Relaxed structures from a DFT study of H on F's site in CaF2 (Fm-3m)

They can include metastable forms and reference structures, such as a clean host or a free molecule. Learned potentials proposed many of the starting structures, and made any amorphous part.

A periodic cell (Ca20F39H), relaxed in r2SCAN:
60
Lattice="-2.7192 5.4383 8.1575 8.1575 5.4383 2.7192 -8.1575 5.4383 -2.7192" pbc="T T T"
H -6.8 6.799 -1.366
F -4.093 6.796 -1.364
Ca -2.716 2.721 -0.004
Ca -5.439 5.442 -0.001
Ca -2.725 8.161 -0.003
F -6.799 6.803 1.342
F -4.076 4.08 1.358
F -1.361 4.085 1.355
F 1.359 4.069 1.356
F -4.077 6.799 1.361
F -1.359 6.8 1.357
F 1.36 6.802 1.357
F -4.08 9.521 1.358
F -1.363 9.519 1.353
F 1.36 9.534 1.356
Ca -0.002 2.723 2.716
Ca -2.717 5.441 2.719
Ca 2.719 5.439 2.717
Ca -5.438 8.163 2.713
Ca -0.002 8.164 2.714
Ca -2.716 10.879 2.715
F -1.361 4.085 4.078
F 1.358 4.083 4.077
F -4.08 6.802 4.073
F -1.357 6.803 4.082
F 1.361 6.802 4.074
F 4.085 6.8 4.074
F 6.815 6.798 4.073
F -9.517 9.52 4.076
F -6.798 9.521 4.075
F -4.079 9.52 4.075
F -1.36 9.521 4.075
F 1.359 9.517 4.076
F -4.079 12.238 4.077
F -1.362 12.24 4.078
Ca 0 5.44 5.437
Ca -2.719 8.16 5.438
Ca 2.722 8.161 5.435
Ca -5.441 10.878 5.434
Ca -0.001 10.88 5.433
Ca -2.72 13.6 5.437
F -4.08 6.8 6.793
F -1.358 6.801 6.813
F 1.36 6.802 6.792
F -6.798 9.518 6.795
F -4.078 9.521 6.794
F -1.357 9.52 6.795
F 1.361 9.523 6.791
F 4.079 9.52 6.795
F -4.085 12.237 6.796
F -1.362 12.239 6.795
F 1.359 12.241 6.787
Ca -2.722 5.437 8.151
Ca 0.003 8.162 8.157
Ca -2.718 10.878 8.154
Ca 2.719 10.88 8.153
Ca -0.001 13.599 8.151
F 1.359 9.523 9.515
F 4.075 9.516 9.512
F 1.357 12.238 9.512

A periodic cell (Ca20F39H, charge +2), relaxed in r2SCAN:
60
Lattice="-2.7192 5.4383 8.1575 8.1575 5.4383 2.7192 -8.1575 5.4383 -2.7192" pbc="T T T"
F -4.096 4.082 -1.349
F -4.327 6.83 -1.336
Ca -2.712 2.761 -0.057
Ca 0 5.434 0.017
Ca -2.797 8.081 0.033
Ca -5.393 5.338 0.084
H 0.45 1.699 0.279
F -0.278 1.534 1.127
F -6.802 6.82 1.179
F -4.045 4.032 1.365
F -1.362 4.037 1.397
F 1.409 3.961 1.387
F 4.151 4.159 1.392
F -4.091 6.735 1.399
F -1.353 6.797 1.444
F 1.367 6.789 1.355
F -4.11 9.472 1.379
F -1.446 9.527 1.384
F 1.331 9.601 1.357
Ca 2.79 5.471 2.724
Ca -5.438 8.133 2.73
Ca -2.714 5.442 2.763
Ca 0.006 8.135 2.775
Ca -2.816 10.756 2.812
Ca -0.005 2.924 2.896
F -1.4 12.253 3.903
F -9.502 9.516 4.021
F 1.414 4.139 4.13
F -4.046 6.817 4.106
F 1.455 6.799 4.075
F 4.34 6.763 4.068
F -6.804 9.515 4.103
F -4.136 9.486 4.141
F -1.383 9.504 4.092
F 1.354 9.5 4.084
F -4.15 12.185 4.086
F -1.37 4.144 4.153
F -1.31 6.825 4.322
Ca 2.764 8.155 5.427
Ca -0.009 10.903 5.371
Ca -2.757 13.518 5.379
Ca 0.092 5.424 5.455
Ca -2.758 8.198 5.47
Ca -5.507 10.881 5.468
F 1.441 9.602 6.722
F -1.396 12.23 6.744
F 1.336 12.245 6.731
F 1.277 6.857 6.802
F -4.07 9.503 6.821
F -1.318 9.518 6.785
F 4.106 9.502 6.781
F -4.164 12.171 6.847
F -4.037 6.695 6.86
F -1.512 6.95 7.587
Ca -2.861 15.912 8.024
Ca 0.201 8.394 8.118
Ca 2.745 10.911 8.115
Ca 0.002 13.573 8.138
F 3.987 9.338 9.423
F 1.387 12.273 9.482

A periodic cell (Ca20F39H, charge -2), relaxed in r2SCAN:
60
Lattice="-2.7192 5.4383 8.1575 8.1575 5.4383 2.7192 -8.1575 5.4383 -2.7192" pbc="T T T"
Ca -8.121 5.482 -2.666
Ca -5.521 5.613 -0.089
H -5.584 8.015 -0.118
Ca -2.761 2.718 0.001
Ca -2.812 8.152 -0.026
F -1.374 4.069 1.335
F 1.283 4.221 1.289
F -1.367 6.796 1.314
F 1.35 6.79 1.347
F 1.349 9.409 1.344
F -1.382 9.501 1.343
F -4.098 4.049 1.362
F -4.007 6.728 1.411
F 4.059 6.792 1.374
F -4.035 9.557 1.394
F -6.869 6.716 1.53
Ca 0.176 2.632 2.641
Ca -5.444 8.134 2.601
Ca 2.695 5.339 2.704
Ca -2.701 5.386 2.701
Ca -0.009 8.152 2.687
Ca -2.708 10.887 2.718
F -1.381 6.79 4.018
F -4.084 9.49 4.046
F -1.378 4.069 4.08
F 1.302 4.135 4.136
F -4.084 6.781 4.06
F 1.322 6.793 4.053
F 4.005 6.778 4.072
F 6.662 6.798 4.065
F -9.523 9.494 4.07
F -6.794 9.482 4.055
F -1.384 9.494 4.076
F 1.334 9.499 4.061
F -4.09 12.234 4.051
F -1.372 12.218 4.088
Ca -0.029 5.44 5.44
Ca -2.743 8.139 5.422
Ca 2.675 8.154 5.414
Ca -5.437 10.837 5.376
Ca -2.714 13.592 5.423
Ca -0.03 10.818 5.475
F -1.401 6.781 6.669
F -6.626 12.169 6.716
F -4.043 12.223 6.747
F -4.112 6.792 6.779
F 1.343 6.781 6.771
F -6.807 9.512 6.783
F -4.109 9.504 6.764
F -1.397 9.488 6.791
F 1.352 9.501 6.787
F 4.069 9.501 6.781
F -1.355 12.226 6.794
F 1.36 12.228 6.839
Ca -2.76 10.886 8.118
Ca 2.719 10.875 8.132
Ca 0.002 13.586 8.163
Ca -0.084 8.069 8.337
F 4.065 9.487 9.488
F 1.407 9.582 9.457

A periodic cell (Ca20F39H, charge -1, atomic moments summing to 0.4 μB), relaxed in r2SCAN:
60
Lattice="-2.7192 5.4383 8.1575 8.1575 5.4383 2.7192 -8.1575 5.4383 -2.7192" pbc="T T T"
H -6.743 6.875 -1.438
Ca -2.759 2.759 -0.023
Ca 0.011 5.439 0.007
Ca -5.578 5.468 -0.035
Ca -2.743 8.14 -0.017
Ca 0.023 10.905 0.138
F -1.354 4.085 1.349
F 1.425 9.412 1.284
F -1.422 9.457 1.306
F -4.089 4.093 1.351
F 1.359 4.079 1.358
F 4.073 4.085 1.358
F -4.072 6.799 1.351
F -1.35 6.798 1.353
F 1.362 6.785 1.36
F 4.074 6.796 1.358
F -4.077 9.531 1.36
F -6.723 6.873 1.456
Ca 0.023 2.594 2.693
Ca -2.708 5.438 2.699
Ca 2.705 5.437 2.725
Ca -5.4 8.19 2.733
Ca 0.001 8.235 2.713
Ca -2.63 10.887 2.717
F 6.689 6.877 4.006
F -1.358 4.078 4.061
F 1.358 4.085 4.075
F -4.07 6.796 4.078
F -1.362 6.795 4.069
F 1.35 6.799 4.073
F 4.058 6.799 4.078
F -9.514 9.526 4.071
F -6.791 9.524 4.066
F -4.068 9.532 4.091
F -1.408 9.464 4.13
F 1.415 9.457 4.132
F -4.075 12.238 4.088
F -1.417 12.296 4.143
Ca 0.01 10.88 5.349
Ca -0.011 5.438 5.419
Ca -5.44 10.883 5.433
Ca -2.725 8.139 5.458
Ca 2.74 8.142 5.451
Ca -2.729 13.628 5.462
F -4.088 6.801 6.799
F -1.361 6.796 6.792
F 1.359 6.795 6.789
F -6.804 9.533 6.774
F -4.078 9.525 6.795
F -1.356 9.523 6.798
F 1.367 9.52 6.799
F 4.084 9.526 6.798
F -6.802 12.236 6.779
F -4.081 12.236 6.799
F -1.356 12.233 6.796
F 1.381 12.23 6.8
Ca 0.021 13.569 8.12
Ca -0.009 8.159 8.152
Ca 2.723 10.876 8.161
F 4.073 9.531 9.527

A periodic cell (Ca20F39H, charge +1, atomic moments summing to 0.5 μB), relaxed in r2SCAN:
60
Lattice="-2.7192 5.4383 8.1575 8.1575 5.4383 2.7192 -8.1575 5.4383 -2.7192" pbc="T T T"
H -6.798 6.791 -1.352
F -4.303 6.797 -1.361
F -4.047 4.052 -1.339
Ca -2.664 2.695 -0.008
Ca -0.007 5.436 0.004
Ca -2.775 8.134 -0.002
Ca -5.337 5.321 0.092
F -6.799 6.803 1.132
F -4.097 9.511 1.346
F -1.39 9.494 1.333
F 1.359 3.921 1.357
F -4.017 4.028 1.392
F -1.367 4.107 1.379
F -4.077 6.771 1.378
F -1.359 6.808 1.386
F 1.357 6.801 1.355
F 1.359 9.676 1.356
Ca 2.725 5.439 2.706
Ca -5.441 8.175 2.696
Ca 0.006 8.164 2.725
Ca -2.704 10.863 2.718
Ca -0.092 2.843 2.816
Ca -2.712 5.468 2.757
F -1.396 4.132 4.135
F 1.338 4.113 4.106
F -4.08 6.828 4.074
F 1.391 6.797 4.073
F 4.166 6.771 4.053
F 7.025 6.803 4.072
F -9.539 9.496 4.069
F -6.807 9.529 4.093
F -4.081 9.52 4.075
F -1.351 9.53 4.058
F 1.383 9.498 4.082
F -4.082 12.213 4.076
F -1.384 12.269 4.074
F -1.337 6.829 4.16
Ca 2.759 8.134 5.428
Ca -5.457 10.864 5.439
Ca -0.003 10.907 5.38
Ca -2.762 13.573 5.44
Ca 0.002 5.467 5.488
Ca -2.718 8.176 5.452
F 1.392 9.57 6.732
F 1.336 12.268 6.71
F -4.081 6.77 6.769
F 1.381 6.83 6.794
F -4.061 9.51 6.803
F 4.077 9.521 6.795
F -1.336 9.55 6.763
F -4.162 12.211 6.818
F -1.39 12.236 6.796
F -1.358 6.804 7.018
Ca 0.092 8.277 8.056
Ca 2.71 10.905 8.111
Ca -0.005 13.602 8.149
F 1.366 9.544 9.491
F 4.018 9.469 9.48
F 1.358 12.243 9.483
Ca 5.342 10.766 10.779

A periodic cell (Ca20F39H, charge +2), relaxed in r2SCAN:
60
Lattice="-2.7192 5.4383 8.1575 8.1575 5.4383 2.7192 -8.1575 5.4383 -2.7192" pbc="T T T"
F -6.12 6.81 -1.242
H -6.407 6.945 -0.177
Ca -2.596 2.64 -0.068
Ca -5.272 5.032 0.083
Ca -2.602 8.243 0.058
F -6.739 6.841 0.936
F -4.073 6.715 1.089
F -1.078 1.411 1.312
F 1.331 4.03 1.312
F -1.393 4.153 1.299
F 1.407 6.777 1.348
F -4.017 9.508 1.325
F 1.443 9.515 1.344
F -1.254 9.552 1.34
F -3.964 3.915 1.412
F -1.328 6.84 1.372
Ca -5.366 8.181 2.638
Ca -0.168 2.964 2.733
Ca 2.768 5.418 2.686
Ca -2.709 5.473 2.699
Ca 0.06 8.124 2.727
Ca -2.6 10.889 2.671
F 1.366 4.066 4.048
F 4.209 6.741 4.01
F -4.066 6.801 3.971
F -6.712 9.492 4.024
F -3.97 9.47 3.983
F -1.296 9.52 4.032
F -3.976 12.181 4.046
F -1.279 12.309 4.048
F -1.399 4.17 4.109
F -1.294 6.796 4.089
F 1.449 6.769 4.14
F -9.456 9.504 4.056
F 1.413 9.486 4.114
Ca -5.271 10.742 5.31
Ca -2.663 8.126 5.384
Ca -10.815 10.822 5.357
Ca -0.027 10.875 5.384
Ca -2.718 13.601 5.425
Ca 0.054 5.453 5.479
Ca 2.791 8.083 5.494
F 1.373 12.243 6.59
F -4.016 6.74 6.719
F -6.668 9.549 6.74
F -3.994 9.468 6.742
F -1.355 9.574 6.723
F 1.385 9.552 6.734
F 4.097 9.501 6.788
F -4.29 12.214 6.78
F -1.406 12.241 6.77
F -1.309 6.824 6.862
F 1.43 6.798 7.032
Ca -0.003 8.326 8.001
Ca -2.738 10.909 8.121
Ca 2.761 10.862 8.085
Ca 0.043 13.556 8.075
F 1.405 12.2 9.422
F 1.396 9.347 9.482
F 4.124 9.508 9.502

A periodic cell (Ca20F39H, charge +2), relaxed in r2SCAN:
60
Lattice="-2.7192 5.4383 8.1575 8.1575 5.4383 2.7192 -8.1575 5.4383 -2.7192" pbc="T T T"
F -5.006 6.612 -1.604
F -4.074 4.09 -1.342
Ca -2.663 2.711 -0.041
Ca -0.076 5.475 -0.013
Ca -0.171 10.704 -0.045
Ca -2.744 8.194 0.073
Ca -5.425 5.223 0.161
F -6.84 6.78 1.1
F -4.101 6.759 1.225
F 1.338 4 1.307
F -1.386 4.113 1.336
F 1.349 6.818 1.349
F -4.114 9.539 1.336
F -4.027 4.013 1.412
F -1.371 6.819 1.434
F -1.416 9.485 1.38
F 1.315 9.651 1.374
Ca -5.485 8.165 2.619
Ca -0.094 2.833 2.746
Ca -2.728 5.462 2.733
Ca 2.721 5.468 2.697
Ca -2.729 10.921 2.693
Ca -0.016 8.144 2.766
F 4.139 6.804 4.028
F 6.985 6.799 4.045
F -4.108 6.859 3.974
F -9.573 9.528 4.047
F -4.149 9.555 3.999
F -1.397 9.575 4.022
F -1.411 12.32 4.045
F -1.384 4.146 4.087
F 1.325 4.101 4.051
F 1.381 6.775 4.085
F -6.836 9.549 4.066
F 1.315 9.454 4.127
F -4.104 12.224 4.081
F -1.361 6.849 4.301
Ca -2.817 8.274 5.325
Ca -0.054 10.966 5.339
Ca 0.026 5.429 5.444
Ca 2.75 8.137 5.442
Ca -5.475 10.847 5.375
Ca -2.781 13.601 5.424
H -8.491 11.862 5.747
F -3.936 6.795 6.726
F -4.098 9.544 6.747
F -1.401 9.523 6.686
F 1.429 9.711 6.688
F 1.291 12.32 6.69
F 1.332 6.921 6.825
F 4.08 9.544 6.801
F -4.351 12.224 6.828
F -1.467 12.237 6.785
F -1.116 6.6 7.638
Ca 0.103 8.559 7.989
Ca 2.758 10.966 8.095
Ca -0.036 13.614 8.137
F 1.395 9.512 9.509
F 3.989 9.472 9.483
F 1.392 12.248 9.459

A periodic cell (Ca39F77H), relaxed in r2SCAN:
117
Lattice="-8.1575 5.4383 8.1575 -8.1575 -8.1575 5.4383 8.1575 5.4383 8.1575" pbc="T T T"
F -1.36 -1.36 1.361
Ca -2.719 -0.002 2.722
F -4.079 -4.081 4.08
F -4.08 -1.359 4.081
F -1.36 -1.359 4.078
F -4.078 1.359 4.076
F -1.36 1.361 4.08
F 1.363 1.357 4.073
Ca -8.149 -8.15 5.446
Ca -5.448 -5.446 5.44
Ca -2.72 -2.718 5.438
Ca -5.438 0.001 5.438
Ca -0.002 -0.002 5.439
Ca -2.719 2.719 5.437
Ca 2.722 2.721 5.437
H -6.795 -6.793 6.806
F -6.796 -4.085 6.797
F -4.08 -4.08 6.798
F -6.8 -1.364 6.799
F -4.079 -1.359 6.796
F -1.359 -1.36 6.799
F -6.798 1.359 6.797
F -4.079 1.359 6.797
F -1.36 1.36 6.797
F 1.36 1.359 6.794
F -6.801 4.077 6.797
F -4.076 4.078 6.795
F -1.359 4.077 6.797
F 1.36 4.077 6.796
F 4.078 4.079 6.8
Ca -8.149 -5.446 8.152
Ca -5.436 -2.719 8.159
Ca -8.158 0 8.158
Ca -2.72 0.001 8.157
Ca -5.435 2.721 8.154
Ca -0.001 2.719 8.157
Ca -2.72 5.435 8.155
Ca 2.718 5.438 8.158
F -9.514 -4.08 9.514
F -6.797 -4.078 9.517
F -4.078 -4.077 9.518
F -9.517 -1.359 9.52
F -6.797 -1.358 9.516
F -4.08 -1.358 9.517
F -1.36 -1.36 9.516
F -9.516 1.359 9.516
F -6.798 1.364 9.517
F -4.079 1.361 9.515
F -1.361 1.36 9.516
F 1.361 1.358 9.513
F -6.798 4.079 9.516
F -4.077 4.078 9.517
F -1.359 4.078 9.516
F 1.359 4.078 9.518
F 4.079 4.08 9.516
Ca -8.157 -2.719 10.877
Ca -2.72 -2.718 10.877
Ca -10.877 0 10.878
Ca -5.438 0.001 10.878
Ca -0.003 0.003 10.877
Ca -8.16 2.719 10.881
Ca -2.719 2.718 10.877
Ca 2.72 2.719 10.877
Ca -5.443 5.439 10.868
Ca -0.001 5.438 10.877
F -12.236 -1.36 12.237
F -9.516 -1.359 12.237
F -6.798 -1.358 12.238
F -4.079 -1.36 12.237
F -1.36 -1.36 12.237
F -9.519 1.36 12.239
F -6.797 1.36 12.237
F -4.079 1.359 12.238
F -1.36 1.36 12.235
F 1.359 1.361 12.235
F -6.797 4.079 12.239
F -4.079 4.078 12.235
F -1.361 4.078 12.237
F 1.36 4.079 12.235
F -4.08 6.796 12.234
F -1.361 6.797 12.235
F 1.358 6.797 12.237
Ca -8.158 0.002 13.596
Ca -2.718 0.002 13.593
Ca -5.437 2.719 13.597
Ca -0.002 2.717 13.594
Ca -2.72 5.437 13.595
Ca -0.002 8.156 13.594
F -12.24 -1.358 14.953
F -9.522 -1.358 14.957
F -6.798 -1.358 14.956
F -4.076 -1.359 14.957
F -1.356 -1.358 14.957
F -9.518 1.359 14.954
F -6.797 1.36 14.957
F -4.077 1.359 14.957
F -1.36 1.358 14.959
F -6.799 4.079 14.957
F -4.079 4.077 14.958
F -1.357 4.078 14.955
F -4.079 6.796 14.954
F -1.362 6.798 14.957
F -1.357 9.518 14.955
Ca -10.877 0.003 16.319
Ca -5.439 0.001 16.317
Ca -8.159 2.719 16.314
Ca -2.718 2.719 16.317
Ca -5.437 5.437 16.315
Ca -2.72 8.158 16.314
F -9.518 1.361 17.676
F -6.799 1.36 17.673
F -4.079 1.36 17.676
F -6.798 4.078 17.68
F -4.078 4.079 17.673
F -4.079 6.799 17.675
Ca -5.435 2.716 19.036
F -6.799 4.077 20.391

A periodic cell (Ca39F77H, charge +2), relaxed in r2SCAN:
117
Lattice="-8.1575 5.4383 8.1575 -8.1575 -8.1575 5.4383 8.1575 5.4383 8.1575" pbc="T T T"
F -1.439 -1.305 1.365
Ca -2.805 -0.093 2.812
F -1.376 1.389 3.929
F 1.377 1.394 3.886
F -3.992 -4.009 4.033
F -4.106 -1.389 4.109
F -1.344 -1.339 4.083
F -4.093 1.329 4.087
F -6.972 -6.631 4.85
Ca -5.228 -5.242 5.393
Ca -5.456 -0.021 5.449
Ca 0.018 0.006 5.419
Ca -2.722 2.706 5.436
Ca 2.738 2.72 5.434
Ca -2.655 -2.687 5.462
H -7.717 -6.413 5.716
F -8.452 -6.604 6.554
F -1.351 1.362 6.731
F 1.362 1.359 6.727
F -6.782 4.092 6.713
F -6.749 -4.242 6.814
F -4.008 -4.018 6.818
F -6.797 -1.422 6.8
F -4.065 -1.344 6.8
F -1.324 -1.341 6.807
F -6.795 1.362 6.79
F -4.082 1.366 6.791
F -4.07 4.075 6.785
F -1.372 4.094 6.806
F 1.364 4.089 6.795
F 4.07 4.075 6.798
Ca -2.717 0.006 8.141
Ca -5.41 2.712 8.146
Ca -0.002 2.731 8.122
Ca -5.412 -2.687 8.178
Ca -8.15 0.002 8.154
Ca -8.168 -5.229 8.348
F -4.08 -4.096 9.502
F -4.07 -1.352 9.514
F -1.356 -1.358 9.529
F -9.51 -1.326 9.51
F -6.79 -1.312 9.519
F 1.329 1.336 9.478
F -9.513 1.405 9.509
F -6.8 1.44 9.508
F -4.077 1.369 9.501
F -1.364 1.366 9.492
F -4.083 4.085 9.518
F -1.374 4.081 9.496
F 1.349 4.068 9.498
F 4.051 4.059 9.522
F -6.809 4.232 9.501
F -9.539 -3.999 9.588
F -6.773 -3.992 9.578
Ca -2.75 -2.735 10.841
Ca -10.857 0.014 10.847
Ca -0.051 0.038 10.838
Ca 2.694 2.718 10.841
Ca -8.16 -2.652 10.928
Ca -5.441 0.023 10.864
Ca -8.153 2.723 10.902
Ca -2.706 2.72 10.854
Ca 0 5.408 10.852
Ca -5.355 5.359 10.96
F -12.343 -1.338 12.201
F -9.565 -1.335 12.248
F -6.792 -1.335 12.248
F -4.072 -1.348 12.224
F -1.34 1.327 12.225
F 1.397 1.314 12.205
F -9.489 1.371 12.238
F -6.789 1.375 12.232
F -4.07 1.369 12.216
F -1.345 4.038 12.23
F 1.352 4.042 12.232
F -4.06 6.77 12.247
F -1.359 6.759 12.208
F 1.369 6.755 12.204
F -1.341 -1.466 12.279
F -4.054 4.039 12.252
F -6.78 4.086 12.257
Ca -2.746 0.05 13.518
Ca 0.006 8.073 13.513
Ca -10.899 -2.713 13.589
Ca -5.422 -2.725 13.58
Ca -8.151 0.007 13.605
Ca -5.443 2.701 13.619
Ca 0.012 2.693 13.588
Ca -2.696 5.403 13.603
F -9.56 -1.363 14.946
F -6.744 -1.376 14.942
F -3.832 -1.381 14.946
F -4.07 1.336 14.926
F -1.336 4.028 14.946
F -1.358 6.742 14.949
F -4.097 6.768 14.947
F -1.441 9.352 14.854
F -12.43 -1.334 14.958
F -6.786 1.345 14.961
F -1.37 1.292 14.976
F -9.491 1.356 14.965
F -6.8 4.072 15.012
F -4.081 4.065 14.956
Ca -0.133 10.493 16.16
Ca -10.868 -0.01 16.326
Ca -5.41 -0.037 16.286
Ca -8.148 2.704 16.334
Ca -2.717 2.73 16.295
Ca -5.45 5.422 16.317
Ca -2.787 8.089 16.302
F -6.766 1.32 17.639
F -4.045 1.313 17.631
F -9.504 1.347 17.663
F -4.07 4.051 17.652
F -4.109 6.766 17.669
F -6.792 4.05 17.898
Ca -5.341 2.627 18.95

A periodic cell (Ca39F77H, charge -2), relaxed in r2SCAN:
117
Lattice="-8.1575 5.4383 8.1575 -8.1575 -8.1575 5.4383 8.1575 5.4383 8.1575" pbc="T T T"
F -1.385 -1.38 1.361
Ca -2.712 0.004 2.713
F -4.067 -4.064 4.054
F -1.377 -1.377 4.081
F -4.094 -1.345 4.086
F -1.382 1.346 4.09
F -4.093 1.361 4.072
F 1.297 1.292 4.249
Ca 2.713 2.709 5.337
Ca -2.724 -2.719 5.42
Ca -5.448 0.003 5.45
Ca -0.025 -0.029 5.447
Ca -2.707 2.707 5.413
Ca -8.115 -8.114 5.483
Ca -5.5 -5.499 5.623
F -6.863 -3.91 6.74
F -4.004 -4.002 6.751
F -1.378 -1.377 6.813
F -6.808 -1.308 6.796
F -4.092 -1.348 6.799
F -1.373 1.345 6.808
F 1.353 1.345 6.85
F -6.806 1.375 6.796
F -4.082 1.355 6.793
F -6.8 4.07 6.773
F -4.063 4.056 6.765
F -1.349 4.053 6.795
F 1.355 4.067 6.819
F 4.063 4.071 6.813
H -5.568 -5.569 8.032
Ca -7.977 -5.499 8.101
Ca -2.715 5.409 8.132
Ca -5.445 -2.831 8.158
Ca -8.154 -0.007 8.163
Ca -2.74 -0.011 8.162
Ca -5.445 2.739 8.153
Ca 0.008 2.703 8.159
Ca 2.711 5.418 8.159
F -9.545 -4.066 9.525
F -9.529 -1.355 9.52
F -6.803 -1.367 9.515
F -4.085 -1.361 9.521
F -1.361 -1.359 9.515
F -9.527 1.349 9.517
F -6.801 1.317 9.517
F -4.092 1.349 9.51
F -1.372 1.355 9.51
F 1.36 1.355 9.529
F -6.805 3.97 9.508
F -4.072 4.061 9.504
F -1.349 4.069 9.513
F 1.352 4.072 9.53
F 4.064 4.07 9.525
F -6.85 -4.01 9.602
F -4.019 -4.022 9.584
Ca -5.499 5.617 10.819
Ca -8.177 -2.72 10.882
Ca -2.703 -2.711 10.9
Ca -10.902 -0.004 10.89
Ca -5.448 -0.023 10.869
Ca 0.004 0.003 10.895
Ca -8.154 2.728 10.869
Ca -2.748 2.73 10.865
Ca 2.713 2.705 10.9
Ca -0.009 5.45 10.875
F -12.23 -1.369 12.219
F -9.518 -1.363 12.234
F -6.805 -1.372 12.244
F -4.092 -1.371 12.244
F -1.375 -1.348 12.229
F -9.513 1.347 12.234
F -6.804 1.338 12.231
F -4.096 1.34 12.224
F -1.39 1.378 12.213
F 1.347 1.378 12.228
F -6.809 4.053 12.242
F -1.368 4.093 12.22
F 1.353 4.097 12.233
F -1.346 6.801 12.238
F 1.357 6.805 12.236
F -4.067 4.048 12.251
F -4.001 6.741 12.319
Ca -8.167 -0.006 13.6
Ca -2.711 0 13.603
Ca -5.445 2.725 13.57
Ca -0.028 2.728 13.572
Ca -2.718 5.422 13.607
Ca -0.013 8.165 13.595
F -12.07 -1.423 14.893
F -6.802 1.352 14.949
F -4.096 1.357 14.946
F -1.384 1.37 14.946
F -6.807 4.06 14.948
F -1.388 9.485 14.932
F -9.475 -1.367 14.954
F -6.8 -1.364 14.955
F -4.126 -1.363 14.957
F -1.468 -1.363 14.952
F -9.507 1.348 14.951
F -4.086 4.066 14.962
F -1.363 4.077 14.961
F -4.082 6.79 14.971
F -1.36 6.786 14.963
Ca -10.987 -0.008 16.314
Ca -5.446 0 16.309
Ca -8.168 2.706 16.313
Ca -2.712 2.697 16.313
Ca -5.443 5.434 16.307
Ca -2.728 8.157 16.313
F -6.806 4.077 17.631
F -9.514 1.36 17.663
F -6.803 1.357 17.66
F -4.093 1.352 17.66
F -4.08 4.073 17.663
F -4.089 6.793 17.672
Ca -5.443 2.727 19.044
F -6.801 4.08 20.288

A periodic cell (Ca39F77H, charge -1, atomic moments summing to 0.4 μB), relaxed in r2SCAN:
117
Lattice="-8.1575 5.4383 8.1575 -8.1575 -8.1575 5.4383 8.1575 5.4383 8.1575" pbc="T T T"
Ca 0.015 0.019 0.113
F -1.419 -1.418 1.308
Ca -2.639 0.006 2.711
F -4.072 -4.07 4.064
F -4.086 -1.355 4.079
F -1.41 -1.408 4.122
F -4.088 1.363 4.067
F -1.418 1.41 4.131
F 1.425 1.431 4.166
Ca -5.437 -5.431 5.431
Ca -2.729 -2.727 5.446
Ca -5.435 0.001 5.422
Ca 0.003 0.007 5.353
Ca -2.725 2.735 5.439
Ca 2.736 2.742 5.452
H -6.743 -6.738 6.736
F -6.793 -4.067 6.788
F -4.08 -4.077 6.805
F -6.799 -1.353 6.794
F -4.085 -1.36 6.797
F -1.359 -1.36 6.798
F -4.073 1.35 6.783
F -6.796 1.358 6.782
F -1.357 1.362 6.802
F 1.361 1.361 6.817
F -6.794 4.082 6.781
F -4.077 4.087 6.79
F -1.359 4.082 6.803
F 1.362 4.083 6.805
F 4.085 4.096 6.806
Ca -8.141 -5.552 8.135
Ca -2.708 -0.001 8.146
Ca -5.423 2.705 8.134
Ca -5.446 -2.724 8.159
Ca -8.159 0.008 8.154
Ca 0 2.712 8.153
F -6.734 3.991 9.445
F -9.518 -4.072 9.513
F -6.789 -4.067 9.517
F -4.066 -4.066 9.521
F -9.513 -1.36 9.513
F -6.8 -1.361 9.509
F -4.076 -1.355 9.512
F -1.354 -1.356 9.507
F -6.798 1.344 9.508
F -9.516 1.353 9.51
F -4.072 1.356 9.504
F -1.362 1.362 9.517
F 1.362 1.361 9.522
F -4.07 4.083 9.507
F -1.355 4.084 9.514
F 1.353 4.082 9.519
F 4.069 4.084 9.515
Ca -8.156 -2.731 10.865
Ca -2.703 -2.707 10.883
Ca -10.867 0.005 10.868
Ca -5.45 0.005 10.864
Ca -0.001 0.002 10.882
Ca -2.731 2.739 10.867
Ca 2.723 2.732 10.871
Ca -8.154 2.8 10.869
Ca -0.002 5.444 10.875
Ca -5.558 5.458 10.857
F -12.23 -1.353 12.226
F -9.516 -1.363 12.229
F -6.8 -1.363 12.231
F -4.088 -1.352 12.225
F -1.361 -1.343 12.221
F -9.519 1.355 12.233
F -6.8 1.351 12.228
F -4.089 1.369 12.219
F -1.364 1.378 12.223
F 1.359 1.375 12.231
F -4.074 4.082 12.236
F -1.359 4.087 12.232
F 1.355 4.085 12.231
F -4.07 6.809 12.232
F -1.355 6.806 12.23
F 1.354 6.805 12.232
F -6.75 4.022 12.29
Ca -10.885 -2.714 13.599
Ca -5.438 -2.711 13.603
Ca -8.159 0.005 13.579
Ca -2.738 0.024 13.572
Ca -5.429 2.715 13.602
Ca -0.004 2.718 13.602
Ca -2.729 5.442 13.578
Ca -0.001 8.175 13.599
F -12.231 -1.352 14.945
F -1.454 -1.291 14.881
F -1.361 1.375 14.945
F -1.358 4.09 14.95
F -4.079 6.795 14.949
F -1.361 6.801 14.945
F -1.36 9.521 14.943
F -9.519 -1.356 14.952
F -6.811 -1.355 14.951
F -4.105 -1.354 14.951
F -9.518 1.353 14.951
F -6.801 1.356 14.95
F -4.079 1.363 14.957
F -6.799 4.081 14.958
F -4.072 4.081 14.959
Ca -10.885 -0.005 16.317
Ca -5.437 -0.002 16.312
Ca -8.157 2.727 16.299
Ca -2.707 2.713 16.313
Ca -5.445 5.437 16.308
Ca -2.727 8.149 16.301
F -9.516 1.368 17.665
F -6.801 1.366 17.661
F -4.088 1.368 17.673
F -6.801 4.082 17.672
F -4.077 4.081 17.669
F -4.084 6.798 17.671
Ca -5.449 2.726 19.037
F -6.794 4.091 20.382
